Relaxed structures: VSn2S6

Sheets with different numbers of layers were taken from layered VSn2S6, stacked as in the bulk. Each sheet stands free in vacuum, and its atoms and in-plane lattice relaxed.

VSn2S6 (C2/m), spin-polarized, relaxed in PBE+D3(BJ) (GPAW):
{"group": "C2/m", "cell": {"a": 12.788, "b": 3.531, "c": 8.349, "beta": 101.66}, "sites": [["S", "4i", 0.0337, 0, 0.8184], ["S", "4i", 0.1342, 0.5, 0.5396], ["S", "4i", 0.1861, 0.5, 0.1206], ["Sn", "4i", 0.1623, 0, 0.3324], ["V", "2b", 0, 0.5, 0]]}

A sheet of VSn2S6 (C2/m), 1 layer, spin-polarized, relaxed in PBE+D3(BJ) (GPAW):
9
Lattice="3.5189 0 0 -1.7594 9.39 0 0 0 16.0122" pbc="T T F"
S 1.759 4.198 6.49
S 0 0.919 6.608
S 0 7.456 6.599
V 1.759 0 8.006
Sn 0 3.096 7.964
Sn 1.759 6.294 8.048
S 1.759 1.934 9.413
S 1.759 8.471 9.405
S 0 5.192 9.523
